Relaxed structures from a DFT study of Si on Pb's site in PbTiO3 (P4mm)

They can include metastable forms and reference structures, such as a clean host or a free molecule. Learned potentials proposed many of the starting structures, and made any amorphous part.

A periodic cell (O36Pb11SiTi12), relaxed in r2SCAN:
60
Lattice="7.6846 -3.8423 4.4826 3.8423 7.6846 -4.4826 -3.8423 7.6846 4.4826" pbc="T T T"
Si 3.844 7.682 -3.696
O 3.849 5.931 -2.886
Ti 5.798 5.75 -2.368
O 2.04 2.02 -0.582
O 1.94 5.754 -0.617
O 5.77 5.779 -0.608
O 1.943 9.615 -0.618
Pb -0.016 3.802 0.04
Pb -0.007 11.572 0.048
Pb 3.844 3.844 0.054
Pb 7.74 3.843 0.051
Pb -0.02 7.684 0.084
Pb 3.849 7.698 0.112
Pb 7.678 7.708 0.076
Pb 3.861 11.527 0.077
O 1.75 0.003 1.603
O 0 1.752 1.592
O 9.78 3.842 1.596
O -0.005 5.765 1.638
O 0.003 9.603 1.64
O 5.779 0.012 1.653
O 3.822 1.873 1.688
O 7.705 1.964 1.684
O 1.864 3.826 1.678
O 5.745 3.831 1.652
O 3.822 5.747 1.678
O 7.699 5.708 1.687
O 1.913 7.688 1.676
O 5.755 7.674 1.68
O 3.832 9.61 1.685
O 1.875 11.551 1.693
Ti 1.941 1.947 2.108
Ti 5.761 1.918 2.11
Ti 9.591 1.895 2.107
Ti 5.746 5.748 2.113
Ti 1.9 5.766 2.116
Ti 9.586 5.792 2.106
Ti 1.91 9.606 2.124
Ti 5.77 9.614 2.178
O 5.676 -1.805 3.908
O 1.913 1.914 3.866
O 5.762 1.911 3.867
O -1.797 5.666 3.906
O 1.893 5.762 3.873
O 5.756 5.756 3.87
O 5.67 9.508 3.914
O 1.909 9.606 3.883
Pb -0.035 7.673 4.53
Pb 3.84 7.664 4.545
Pb 3.843 3.844 4.647
O 5.808 -0.013 6.161
O 3.848 1.889 6.194
O 5.783 3.843 6.176
O 1.897 3.856 6.197
O -0.009 5.818 6.173
O 3.859 5.794 6.184
O 5.816 7.702 6.155
Ti 5.777 5.755 6.646
Ti 5.77 1.932 6.653
Ti 1.942 5.778 6.654

A periodic cell (O36Pb11SiTi12, charge +2), relaxed in r2SCAN:
60
Lattice="7.6846 -3.8423 4.4826 3.8423 7.6846 -4.4826 -3.8423 7.6846 4.4826" pbc="T T T"
O 3.839 6.007 -2.862
Si 3.837 7.686 -2.915
Ti 5.877 5.677 -2.424
O 5.811 5.714 -0.665
O 1.87 5.714 -0.649
O 1.876 9.664 -0.647
O 2.005 1.969 -0.535
Pb 7.672 3.842 -0.023
Pb 3.857 3.873 -0.021
Pb -0.044 7.681 0.063
Pb 3.865 7.716 0.212
O 1.672 0.001 1.648
O 5.8 0.008 1.644
O -0.003 1.679 1.624
O 5.726 3.828 1.614
O 9.845 3.848 1.641
O 3.819 5.758 1.616
O 1.931 7.688 1.635
O 5.748 7.676 1.645
O 3.838 9.614 1.645
O 3.837 1.849 1.655
O 7.696 1.984 1.656
O 1.855 3.841 1.657
O 7.682 5.698 1.666
O -0.012 5.782 1.655
O -0.003 9.587 1.65
O 1.861 11.535 1.662
Ti 9.515 1.817 2.078
Ti 5.764 1.916 2.087
Ti 2.021 2.022 2.061
Ti 5.731 5.732 2.088
Ti 1.889 5.773 2.085
Ti 9.505 5.869 2.081
Ti 1.901 9.596 2.094
Ti 5.787 9.627 2.189
O 5.777 1.904 3.845
O 1.963 1.963 3.818
O 1.915 5.793 3.845
O 5.753 5.76 3.843
O 5.715 -1.842 3.935
O 5.701 9.545 3.924
O 1.916 9.596 3.856
O -1.837 5.716 3.95
Pb 7.643 0.044 4.476
Pb 3.816 0.062 4.516
Pb 0.063 3.814 4.514
Pb 3.835 7.619 4.501
Pb 7.661 7.642 4.473
Pb 0.061 7.655 4.468
Pb 3.85 3.846 4.636
O 5.815 0.009 6.163
O 3.849 1.891 6.203
O 5.769 3.841 6.205
O 1.904 3.859 6.201
O 0.016 5.828 6.159
O 3.869 5.791 6.207
O 5.833 7.68 6.167
Ti 5.761 1.952 6.694
Ti 5.772 5.73 6.692
Ti 1.972 5.776 6.679

A periodic cell (O36Pb11SiTi12, charge +1, atomic moments summing to 0.5 μB), relaxed in r2SCAN:
60
Lattice="7.6846 -3.8423 4.4826 3.8423 7.6846 -4.4826 -3.8423 7.6846 4.4826" pbc="T T T"
Si 3.844 7.687 -3.387
O 3.847 5.985 -2.886
Ti 5.83 5.721 -2.381
O 2.026 1.998 -0.568
O 1.919 5.736 -0.624
O 5.786 5.758 -0.622
O 1.923 9.632 -0.62
Pb 3.846 3.85 0.033
Pb 7.713 3.842 0.027
Pb -0.011 11.542 0.026
Pb -0.025 7.683 0.081
Pb 3.853 7.702 0.149
Pb 7.675 7.719 0.07
Pb 3.875 11.523 0.067
O 1.7 0.005 1.606
O 0 1.703 1.599
O 5.733 3.825 1.647
O 9.827 3.845 1.598
O -0.007 5.772 1.646
O 0.002 9.598 1.642
O 5.792 0.014 1.654
O 3.822 1.857 1.693
O 7.708 1.981 1.684
O 1.85 3.826 1.686
O 3.817 5.742 1.674
O 7.699 5.691 1.693
O 1.915 7.689 1.679
O 5.757 7.668 1.68
O 3.831 9.617 1.682
O 1.862 11.554 1.692
Ti 5.763 1.917 2.112
Ti 9.56 1.865 2.103
Ti 1.973 1.981 2.104
Ti 5.736 5.739 2.113
Ti 1.894 5.772 2.117
Ti 9.552 5.823 2.107
Ti 1.906 9.602 2.122
Ti 5.774 9.616 2.182
O 5.7 -1.824 3.92
O 1.926 1.924 3.861
O 5.769 1.904 3.869
O -1.816 5.693 3.922
O 1.893 5.779 3.876
O 5.754 5.758 3.87
O 5.689 9.529 3.919
O 1.907 9.604 3.882
Pb 7.66 -0.006 4.506
Pb 3.836 7.649 4.533
Pb 0.001 7.67 4.508
Pb 3.842 3.844 4.645
O 5.82 -0.013 6.172
O 3.85 1.89 6.202
O 5.777 3.843 6.189
O 1.9 3.86 6.204
O -0.005 5.833 6.179
O 3.866 5.794 6.196
O 5.833 7.703 6.163
Ti 5.769 1.941 6.668
Ti 5.779 5.747 6.661
Ti 1.958 5.779 6.665

A periodic cell (O36Pb11SiTi12), relaxed in r2SCAN:
60
Lattice="7.6846 -3.8423 4.4826 3.8423 7.6846 -4.4826 -3.8423 7.6846 4.4826" pbc="T T T"
Si 3.679 7.675 -3.714
O 3.829 6.034 -2.824
Ti 5.792 5.773 -2.359
O 2.032 2.002 -0.569
O 1.883 5.756 -0.612
O 5.777 5.786 -0.597
O 1.889 9.596 -0.602
Pb 7.683 3.84 0.039
Pb -0.031 3.82 0.055
Pb 3.824 3.813 0.062
Pb -0.032 7.672 0.098
Pb 3.827 7.692 0.12
Pb 7.645 7.697 0.076
Pb -0.013 11.541 0.063
Pb 3.857 11.529 0.096
O 9.677 3.837 1.538
O -0.026 5.762 1.649
O -0.019 9.588 1.641
O 1.946 -0.005 1.656
O 5.74 -0.004 1.673
O -0.019 1.628 1.653
O 3.836 1.934 1.68
O 7.679 1.931 1.681
O 1.819 3.804 1.675
O 5.76 3.834 1.667
O 3.802 5.723 1.681
O 7.675 5.735 1.698
O 1.9 7.677 1.691
O 5.719 7.667 1.683
O 3.811 9.616 1.695
O 1.822 11.555 1.701
Ti 1.938 1.899 2.115
Ti 5.745 1.909 2.124
Ti 9.554 1.881 2.112
Ti 1.883 5.742 2.12
Ti 5.725 5.741 2.126
Ti 9.551 5.791 2.121
Ti 1.893 9.603 2.128
Ti 5.757 9.599 2.191
O 5.669 -1.823 3.929
O 1.93 1.897 3.876
O 5.755 1.895 3.883
O -1.807 5.662 3.931
O 1.895 5.722 3.877
O 5.735 5.762 3.883
O 5.656 9.496 3.927
O 1.895 9.611 3.886
Pb 3.808 7.653 4.549
Pb -0.058 7.666 4.551
Pb 3.818 3.825 4.655
O 5.832 -0.033 6.196
O 3.842 1.852 6.219
O 1.92 3.832 6.208
O 5.758 3.833 6.2
O 0.004 5.734 6.178
O 3.85 5.802 6.196
O 5.825 7.707 6.178
Ti 5.753 1.925 6.679
Ti 5.761 5.742 6.661
Ti 1.931 5.759 6.674

A periodic cell (O36Pb11SiTi12), relaxed in r2SCAN:
60
Lattice="7.6846 -3.8423 4.4826 3.8423 7.6846 -4.4826 -3.8423 7.6846 4.4826" pbc="T T T"
O 3.854 5.647 -2.657
Ti 5.74 5.765 -2.311
O 1.872 5.8 -0.63
O 1.938 9.569 -0.565
O 2.008 1.984 -0.536
O 5.784 5.75 -0.541
Pb 3.817 3.827 0.091
Pb 7.583 3.793 0.067
Pb 0.03 3.923 0.083
Pb -0.017 7.678 0.131
Pb 3.819 7.663 0.127
Pb 7.61 7.717 0.096
Pb 3.839 11.505 0.139
Pb 0.012 11.589 0.147
Si 11.02 4.333 0.334
O -0.033 1.762 1.509
O 9.733 3.864 1.503
O 3.845 1.925 1.694
O 7.683 1.955 1.675
O 1.857 3.82 1.692
O 5.752 3.833 1.688
O 3.815 5.746 1.727
O 7.699 5.713 1.716
O -0.011 5.759 1.695
O 1.896 7.661 1.725
O 5.778 7.654 1.67
O 3.853 9.546 1.735
O -0.01 9.607 1.71
O 1.958 11.485 1.717
O 2.021 -0.044 1.8
O 5.773 -0.044 1.788
Ti 1.945 1.859 2.092
Ti 5.769 1.892 2.145
Ti 9.635 1.897 2.092
Ti 5.737 5.733 2.148
Ti 1.905 5.739 2.188
Ti 9.539 5.819 2.172
Ti 1.915 9.586 2.172
Ti 5.769 9.573 2.212
O 1.927 1.86 3.853
O 5.775 1.929 3.903
O 1.897 5.724 3.949
O 5.748 5.745 3.9
O 1.915 9.609 3.936
O 6.014 -2.179 3.966
O -1.807 5.657 3.96
O 5.7 9.479 3.955
Pb 3.859 3.8 4.621
Pb -0.059 7.611 4.63
Pb 3.851 7.65 4.591
O 5.811 -0.029 6.199
O 3.856 1.84 6.197
O 1.946 3.787 6.186
O 5.77 3.82 6.219
O 3.849 5.726 6.155
O 5.715 7.668 6.194
O 0.058 5.691 6.25
Ti 1.97 5.688 6.638
Ti 5.759 1.918 6.703
Ti 5.771 5.736 6.687

A periodic cell (O69Pb22SiTi23), relaxed in r2SCAN:
115
Lattice="-11.5269 3.8423 0 0 -11.5269 4.4826 -3.8423 7.6846 8.9651" pbc="T T T"
Si -11.519 3.847 0.805
O -1.736 0.005 1.608
O -11.521 2.103 1.613
O -9.775 3.846 1.613
O -3.827 -1.86 1.699
O -9.648 0.018 1.703
O -5.775 0.019 1.68
O -3.818 1.878 1.7
O -7.693 1.972 1.7
Ti -9.613 -1.926 2.136
Ti -5.769 -1.895 2.137
Ti -1.937 -1.935 2.123
Ti -9.579 1.905 2.129
Ti -5.755 1.927 2.139
Ti -1.933 1.945 2.131
O -5.775 -5.76 3.9
O -1.898 -5.782 3.894
O -9.491 -5.661 3.927
O -9.613 -1.938 3.895
O -5.761 -1.903 3.894
O -1.911 -1.906 3.88
O -9.609 1.931 3.886
O -5.758 1.919 3.896
O -1.902 1.911 3.887
O -9.61 5.751 3.888
Pb -11.523 -3.889 4.549
Pb -7.723 -7.683 4.551
Pb -3.842 -7.679 4.561
Pb -7.674 -3.838 4.569
Pb -3.836 -3.838 4.596
Pb -11.519 0 4.589
Pb -7.677 0.003 4.606
Pb -3.837 0.006 4.6
Pb -11.52 3.849 4.618
Pb -7.667 3.851 4.605
Pb -3.833 3.863 4.614
O -11.519 -5.937 6.097
O -5.734 -7.693 6.165
O -1.866 -7.697 6.183
O -7.687 -5.813 6.188
O -3.821 -5.772 6.164
O -9.641 -3.854 6.185
O -5.76 -3.855 6.168
O -1.914 -3.836 6.158
O -11.518 -1.911 6.157
O -7.688 -1.93 6.177
O -3.838 -1.925 6.163
O -9.598 0.006 6.17
O -5.76 0.001 6.178
O -11.521 1.923 6.177
O -7.678 1.922 6.179
O -3.835 1.926 6.178
O -13.445 3.848 6.183
O -9.595 3.846 6.181
O -5.759 3.845 6.172
O -11.518 5.767 6.187
O -7.676 5.763 6.167
O -13.437 7.688 6.175
Ti -5.741 -5.776 6.619
Ti -1.901 -5.752 6.615
Ti -9.577 -5.74 6.613
Ti -9.609 -1.912 6.624
Ti -5.758 -1.926 6.62
Ti -1.917 -1.917 6.625
Ti -9.601 1.925 6.632
Ti -5.755 1.928 6.63
Ti -13.442 5.774 6.636
Ti -9.591 5.769 6.629
Ti -5.752 5.771 6.675
O -5.742 -5.77 8.375
O -13.436 -1.912 8.371
O -9.605 -1.916 8.381
O -5.754 -1.933 8.376
O -13.447 1.914 8.381
O -9.6 1.926 8.39
O -5.755 1.944 8.389
O -5.862 5.669 8.414
O -13.447 5.788 8.394
O -9.573 5.774 8.389
O -13.336 9.512 8.414
Pb -3.84 3.892 9.032
Pb -11.513 7.687 9.044
Pb -7.631 7.691 9.03
Pb -11.527 -3.829 9.091
Pb -7.66 -3.84 9.091
Pb -3.834 -3.842 9.133
Pb -11.531 0.005 9.088
Pb -7.671 -0.004 9.085
Pb -3.838 -0.009 9.078
Pb -11.531 3.841 9.085
Pb -7.686 3.846 9.053
O -5.761 0.001 10.648
O -3.838 1.917 10.639
O -13.44 3.844 10.649
O -3.833 -5.78 10.69
O -9.595 -3.84 10.657
O -5.776 -3.84 10.685
O -11.517 -1.919 10.656
O -7.677 -1.915 10.651
O -3.833 -1.898 10.685
O -13.418 0.004 10.687
O -9.593 0.01 10.662
O -11.516 1.936 10.651
O -7.67 1.94 10.665
O -9.595 3.865 10.664
O -5.713 3.862 10.667
O -11.534 5.783 10.66
Ti -9.597 -1.916 11.105
Ti -9.599 1.935 11.107
Ti -5.747 1.916 11.1
Ti -13.441 -1.91 11.159
Ti -5.748 -1.923 11.153
Ti -13.442 1.92 11.154
O -9.597 -1.917 12.866
O -5.856 -1.819 12.89

A periodic cell (O69Pb22SiTi23, charge +2), relaxed in r2SCAN:
115
Lattice="-11.5269 3.8423 0 0 -11.5269 4.4826 -3.8423 7.6846 8.9651" pbc="T T T"
Si -11.516 3.853 1.598
O -3.842 -1.832 1.701
O -9.667 0.003 1.705
O -5.794 0.028 1.679
O -1.666 0.013 1.679
O -3.823 1.859 1.707
O -7.678 2.003 1.701
O -11.519 2.174 1.663
O -9.839 3.85 1.68
Ti -2.014 -2.011 2.107
Ti -5.795 -1.89 2.141
Ti -9.502 1.83 2.115
Ti -2 2.033 2.129
Ti -9.62 -1.955 2.151
Ti -5.751 1.935 2.157
O -5.76 -5.775 3.919
O -1.878 -5.789 3.91
O -9.627 -1.947 3.912
O -5.781 -1.907 3.899
O -1.949 -1.947 3.859
O -9.568 1.895 3.866
O -5.758 1.927 3.91
O -1.938 1.964 3.88
O -9.557 5.795 3.881
O -1.971 -9.549 3.99
O -9.523 -5.708 3.999
Pb -7.625 -7.664 4.511
Pb -3.839 -7.641 4.54
Pb -11.508 -3.789 4.523
Pb -7.637 -3.799 4.566
Pb -3.835 -3.826 4.61
Pb -11.506 0.021 4.596
Pb -7.665 0.012 4.63
Pb -3.846 0.011 4.611
Pb -7.646 3.866 4.628
Pb -3.834 3.886 4.649
Pb -11.511 3.858 4.73
O -5.707 -7.689 6.165
O -1.838 -7.672 6.194
O -11.512 -5.996 6.158
O -7.66 -5.833 6.197
O -3.8 -5.768 6.18
O -5.761 -3.853 6.184
O -9.654 -3.834 6.203
O -1.904 -3.822 6.177
O -11.507 -1.893 6.172
O -7.689 -1.933 6.199
O -3.838 -1.917 6.185
O -9.595 0.02 6.206
O -5.762 0.003 6.202
O -11.514 1.947 6.179
O -7.677 1.937 6.213
O -3.834 1.925 6.208
O -13.431 3.85 6.175
O -5.751 3.848 6.225
O -9.602 3.852 6.187
O -11.518 5.756 6.189
O -7.669 5.764 6.221
O -13.431 7.691 6.229
Ti -5.704 -5.769 6.642
Ti -9.486 -5.659 6.613
Ti -1.886 -5.718 6.645
Ti -1.926 -1.919 6.649
Ti -9.578 5.786 6.647
Ti -9.602 -1.883 6.663
Ti -5.758 -1.923 6.651
Ti -9.586 1.925 6.667
Ti -5.754 1.925 6.662
Ti -13.454 5.781 6.656
Ti -5.737 5.774 6.736
O -5.722 -5.767 8.394
O -13.425 -1.892 8.399
O -9.606 -1.903 8.42
O -5.745 -1.934 8.405
O -13.447 1.919 8.402
O -9.591 1.947 8.425
O -5.741 1.941 8.425
O -13.457 5.778 8.417
O -9.584 5.8 8.41
O -5.819 5.711 8.48
O -13.37 9.556 8.478
Pb -7.714 3.81 9.044
Pb -3.838 3.792 8.996
Pb -11.506 7.659 9.025
Pb -7.714 7.698 8.991
Pb -11.532 -3.81 9.111
Pb -7.633 -3.83 9.122
Pb -3.839 -0.055 9.108
Pb -11.539 0.007 9.128
Pb -7.664 -0.025 9.116
Pb -11.547 3.811 9.116
Pb -3.827 -3.843 9.169
O -3.837 1.902 10.649
O -3.826 -5.773 10.749
O -9.598 -3.837 10.688
O -5.765 -3.848 10.739
O -11.517 -1.915 10.703
O -7.669 -1.925 10.7
O -3.829 -1.914 10.745
O -13.418 0.003 10.746
O -9.585 0.014 10.694
O -5.759 -0.015 10.697
O -11.516 1.935 10.704
O -7.662 1.948 10.681
O -13.441 3.828 10.698
O -5.691 3.847 10.67
O -9.589 3.871 10.678
O -11.545 5.785 10.667
Ti -9.592 -1.908 11.121
Ti -9.594 1.94 11.12
Ti -5.744 1.887 11.115
Ti -13.442 -1.905 11.217
Ti -5.738 -1.94 11.212
Ti -13.445 1.904 11.22
O -9.592 -1.914 12.889

A periodic cell (O69Pb22SiTi23, charge +1, atomic moments summing to 0.5 μB), relaxed in r2SCAN:
115
Lattice="-11.5269 3.8423 0 0 -11.5269 4.4826 -3.8423 7.6846 8.9651" pbc="T T T"
Si -11.519 3.848 1.101
O -1.689 0.006 1.608
O -11.522 2.152 1.611
O -9.823 3.846 1.612
O -3.828 -1.835 1.7
O -9.668 0.019 1.701
O -5.791 0.026 1.671
O -3.817 1.858 1.699
O -7.695 1.997 1.697
Ti -1.972 -1.97 2.111
Ti -9.619 -1.939 2.131
Ti -5.784 -1.89 2.131
Ti -9.548 1.871 2.117
Ti -5.755 1.929 2.14
Ti -1.964 1.982 2.12
O -5.77 -5.77 3.897
O -1.888 -5.792 3.891
O -9.51 -5.684 3.936
O -9.623 -1.949 3.891
O -5.776 -1.906 3.889
O -1.924 -1.921 3.866
O -9.599 1.921 3.871
O -5.761 1.921 3.894
O -1.915 1.926 3.874
O -9.595 5.761 3.877
Pb -7.688 -7.676 4.518
Pb -3.842 -7.667 4.537
Pb -11.517 -3.85 4.521
Pb -7.665 -3.829 4.555
Pb -3.836 -3.837 4.593
Pb -11.513 0.008 4.587
Pb -7.674 0.005 4.609
Pb -3.843 0.008 4.602
Pb -7.659 3.856 4.608
Pb -3.834 3.871 4.618
Pb -11.517 3.853 4.65
O -11.517 -5.984 6.099
O -5.718 -7.697 6.151
O -1.845 -7.697 6.179
O -7.684 -5.838 6.186
O -3.812 -5.778 6.158
O -9.659 -3.857 6.188
O -5.765 -3.862 6.161
O -1.913 -3.835 6.157
O -11.514 -1.905 6.152
O -7.693 -1.941 6.173
O -3.841 -1.929 6.162
O -9.596 0.008 6.18
O -5.764 -0.002 6.181
O -11.52 1.926 6.179
O -7.68 1.926 6.186
O -3.837 1.925 6.183
O -13.446 3.846 6.182
O -9.596 3.846 6.185
O -5.757 3.843 6.183
O -11.52 5.764 6.19
O -7.676 5.763 6.178
O -13.437 7.687 6.185
Ti -5.726 -5.779 6.618
Ti -9.539 -5.708 6.607
Ti -1.895 -5.74 6.617
Ti -9.609 -1.903 6.632
Ti -5.762 -1.931 6.62
Ti -1.92 -1.919 6.63
Ti -9.598 1.925 6.644
Ti -5.758 1.925 6.636
Ti -13.448 5.775 6.64
Ti -9.589 5.773 6.63
Ti -5.749 5.77 6.684
O -5.732 -5.773 8.371
O -13.431 -1.905 8.371
O -9.609 -1.912 8.388
O -5.753 -1.937 8.374
O -13.449 1.914 8.384
O -9.593 1.938 8.402
O -5.75 1.947 8.396
O -5.843 5.688 8.425
O -13.454 5.789 8.399
O -9.577 5.788 8.393
O -13.355 9.533 8.425
Pb -7.7 3.832 9.041
Pb -3.839 3.852 9.004
Pb -11.514 7.676 9.027
Pb -7.663 7.691 9
Pb -11.53 -3.821 9.092
Pb -7.651 -3.836 9.092
Pb -3.832 -3.843 9.136
Pb -11.533 0.005 9.094
Pb -7.671 -0.015 9.087
Pb -3.84 -0.031 9.078
Pb -11.537 3.829 9.089
O -3.84 1.909 10.631
O -3.832 -5.778 10.703
O -9.597 -3.841 10.663
O -5.773 -3.845 10.694
O -11.516 -1.919 10.665
O -7.677 -1.921 10.657
O -3.833 -1.904 10.696
O -13.418 0.003 10.7
O -9.589 0.012 10.667
O -5.763 -0.004 10.655
O -11.515 1.938 10.659
O -7.666 1.949 10.664
O -13.441 3.84 10.654
O -9.591 3.873 10.663
O -5.694 3.863 10.667
O -11.541 5.788 10.655
Ti -9.595 -1.914 11.102
Ti -9.597 1.938 11.1
Ti -5.746 1.902 11.097
Ti -13.443 -1.909 11.167
Ti -5.746 -1.932 11.159
Ti -13.445 1.915 11.16
O -9.597 -1.917 12.866
O -5.837 -1.844 12.9

A periodic cell (O36Pb11SiTi12), relaxed in r2SCAN:
60
Lattice="7.6846 -3.8423 4.4826 3.8423 7.6846 -4.4826 -3.8423 7.6846 4.4826" pbc="T T T"
O 3.842 5.687 -2.762
Ti 5.751 5.695 -2.388
O 1.924 5.736 -0.596
O 5.758 5.757 -0.629
O 1.96 9.6 -0.637
O 1.891 1.86 -0.53
Pb 3.883 3.859 0.04
Pb 7.784 3.797 0.067
Pb -0.024 7.682 0.09
Pb 3.839 7.687 0.085
Pb 7.683 7.666 0.076
Pb -0.037 11.545 0.098
Pb 3.842 11.496 0.078
Si 0.292 0.288 0.551
O 1.739 -0.01 1.528
O 0.016 1.745 1.511
O 5.75 3.815 1.636
O -0.007 5.749 1.638
O 3.824 5.716 1.644
O 5.765 -0.029 1.665
O 3.832 1.848 1.668
O 7.688 1.895 1.669
O 1.871 3.814 1.662
O 9.608 3.818 1.705
O 7.677 5.738 1.681
O 1.915 7.665 1.671
O 5.743 7.652 1.664
O -0.007 9.579 1.707
O 3.836 9.562 1.68
O 1.935 11.491 1.696
Ti 5.789 1.898 2.093
Ti 9.636 1.915 2.122
Ti 1.997 1.975 2.092
Ti 5.746 5.735 2.111
Ti 9.563 5.731 2.092
Ti 1.902 5.757 2.099
Ti 1.918 9.572 2.148
Ti 5.761 9.577 2.182
O 1.916 1.896 3.84
O 5.672 -1.863 3.913
O 5.788 1.895 3.855
O -1.836 5.639 3.905
O 1.89 5.741 3.856
O 5.747 5.724 3.867
O 5.684 9.477 3.922
O 1.925 9.569 3.905
Pb 7.648 0.034 4.497
Pb 0.047 7.618 4.516
Pb 3.838 3.819 4.641
Pb 3.876 7.64 4.576
O 5.813 -0.036 6.13
O -0.022 5.796 6.147
O 3.841 1.862 6.184
O 1.88 3.815 6.195
O 5.77 3.812 6.162
O 3.833 5.724 6.184
O 5.745 7.636 6.192
Ti 5.758 1.888 6.647
Ti 1.916 5.734 6.653
Ti 5.744 5.718 6.673

A periodic cell (O36Pb11SiTi12, charge +2), relaxed in HSE06:
60
Lattice="7.6846 -3.8423 4.4826 3.8423 7.6846 -4.4826 -3.8423 7.6846 4.4826" pbc="T T T"
Si 3.836 7.685 -2.895
O 3.836 6.01 -2.828
Ti 5.877 5.672 -2.413
O 1.858 5.702 -0.67
O 5.824 5.698 -0.691
O 1.864 9.674 -0.67
O 1.996 1.965 -0.578
Pb 7.673 3.84 0.01
Pb 3.862 3.879 0.017
Pb -0.024 11.48 0.028
Pb -0.036 7.683 0.106
Pb 7.65 7.751 0.072
Pb 3.912 11.495 0.069
Pb 3.861 7.712 0.222
O 5.8 0.012 1.632
O 3.833 1.85 1.648
O 5.727 3.829 1.609
O 3.822 5.76 1.608
O 1.937 7.689 1.632
O 5.747 7.673 1.633
O 3.838 9.61 1.633
O 1.667 -0.001 1.662
O -0.006 1.675 1.655
O 7.696 1.982 1.652
O 1.859 3.838 1.653
O 9.847 3.846 1.665
O 7.684 5.697 1.659
O -0.006 5.781 1.653
O 0 9.588 1.651
O 1.865 11.535 1.659
Ti 9.507 1.818 2.095
Ti 5.76 1.917 2.091
Ti 2.022 2.023 2.066
Ti 5.734 5.731 2.09
Ti 1.892 5.772 2.09
Ti 9.5 5.869 2.095
Ti 1.901 9.596 2.1
Ti 5.786 9.627 2.185
O 5.775 1.901 3.811
O 1.974 1.97 3.788
O 1.916 5.795 3.814
O 5.757 5.758 3.808
O 1.918 9.6 3.824
O 5.719 -1.842 3.89
O -1.844 5.72 3.91
O 5.713 9.553 3.884
Pb 7.641 0.05 4.509
Pb 3.829 7.62 4.534
Pb 0.064 7.66 4.494
Pb 3.855 3.847 4.667
O 5.815 0 6.158
O 3.849 1.891 6.197
O 5.768 3.839 6.202
O 1.906 3.859 6.194
O 0.008 5.831 6.151
O 3.865 5.794 6.196
O 5.828 7.689 6.16
Ti 5.765 1.949 6.69
Ti 5.77 5.732 6.686
Ti 1.968 5.778 6.671

A periodic cell (O36Pb11SiTi12, charge +1, net moment 1 μB), relaxed in HSE06:
60
Lattice="7.6846 -3.8423 4.4826 3.8423 7.6846 -4.4826 -3.8423 7.6846 4.4826" pbc="T T T"
Si 3.84 7.684 -3.371
O 3.842 5.988 -2.867
Ti 5.828 5.715 -2.371
O 1.908 5.728 -0.65
O 5.792 5.743 -0.65
O 2.02 1.993 -0.604
O 1.914 9.641 -0.646
Pb -0.024 3.84 0.061
Pb 7.713 3.842 0.059
Pb 3.852 3.858 0.07
Pb -0.021 7.685 0.123
Pb 7.666 7.722 0.106
Pb -0.011 11.536 0.062
Pb 3.883 11.519 0.105
Pb 3.853 7.702 0.171
O 1.693 0 1.618
O 5.793 0.019 1.645
O -0.003 1.695 1.615
O 5.732 3.827 1.641
O 9.829 3.843 1.615
O -0.003 5.77 1.647
O 0.004 9.598 1.645
O 3.818 1.856 1.681
O 7.708 1.983 1.679
O 1.853 3.819 1.683
O 3.82 5.745 1.667
O 7.701 5.691 1.687
O 1.922 7.686 1.676
O 5.758 7.668 1.673
O 3.832 9.617 1.674
O 1.863 11.553 1.687
Ti 5.76 1.919 2.114
Ti 9.553 1.863 2.115
Ti 1.975 1.977 2.108
Ti 5.738 5.74 2.12
Ti 1.897 5.768 2.12
Ti 9.549 5.821 2.119
Ti 1.907 9.599 2.123
Ti 5.775 9.619 2.183
O 1.937 1.933 3.829
O 5.767 1.901 3.832
O 1.898 5.779 3.841
O 5.755 5.76 3.837
O 1.908 9.607 3.845
O 5.702 -1.824 3.878
O -1.82 5.697 3.885
O 5.695 9.536 3.88
Pb 0.003 7.671 4.536
Pb 3.83 7.651 4.567
Pb 3.849 3.848 4.682
O 5.818 -0.021 6.166
O 3.852 1.89 6.196
O 5.778 3.842 6.192
O 1.903 3.863 6.198
O -0.013 5.835 6.171
O 3.864 5.8 6.191
O 5.831 7.709 6.158
Ti 5.773 1.938 6.668
Ti 1.954 5.784 6.662
Ti 5.779 5.751 6.663

A periodic cell (O36Pb11SiTi12), relaxed in HSE06:
60
Lattice="7.6846 -3.8423 4.4826 3.8423 7.6846 -4.4826 -3.8423 7.6846 4.4826" pbc="T T T"
Si 3.84 7.682 -3.695
O 3.845 5.936 -2.873
Ti 5.792 5.748 -2.363
O 2.039 2.019 -0.619
O 1.935 5.748 -0.646
O 5.773 5.77 -0.641
O 1.941 9.621 -0.643
Pb -0.016 3.802 0.08
Pb 3.849 3.848 0.087
Pb 7.741 3.844 0.087
Pb -0.016 7.685 0.122
Pb 3.849 7.698 0.142
Pb 7.674 7.708 0.113
Pb 3.867 11.527 0.113
Pb -0.005 11.573 0.085
O 1.743 0 1.611
O 5.78 0.016 1.647
O -0.002 1.746 1.605
O 5.743 3.831 1.649
O 9.781 3.842 1.608
O -0.001 5.765 1.637
O 0.005 9.602 1.639
O 3.819 1.872 1.678
O 7.706 1.967 1.679
O 1.867 3.819 1.674
O 3.825 5.747 1.672
O 7.702 5.707 1.685
O 1.916 7.685 1.672
O 5.758 7.671 1.674
O 3.832 9.611 1.677
O 1.876 11.552 1.687
Ti 1.94 1.942 2.111
Ti 5.759 1.92 2.114
Ti 9.588 1.898 2.117
Ti 5.747 5.746 2.121
Ti 1.902 5.761 2.117
Ti 9.587 5.789 2.12
Ti 1.911 9.604 2.124
Ti 5.769 9.613 2.18
O 1.919 1.918 3.833
O 5.759 1.908 3.832
O 1.896 5.762 3.837
O 5.755 5.759 3.837
O 1.908 9.607 3.844
O 5.675 -1.805 3.87
O -1.797 5.667 3.869
O 5.671 9.511 3.876
Pb -0.037 7.675 4.562
Pb 3.833 7.667 4.581
Pb 3.845 3.847 4.687
O 5.815 7.709 6.149
O 5.808 -0.021 6.156
O 3.85 1.888 6.191
O 5.785 3.843 6.177
O 1.898 3.858 6.196
O -0.017 5.82 6.166
O 3.858 5.799 6.183
Ti 5.779 5.761 6.649
Ti 5.775 1.928 6.654
Ti 1.938 5.782 6.655
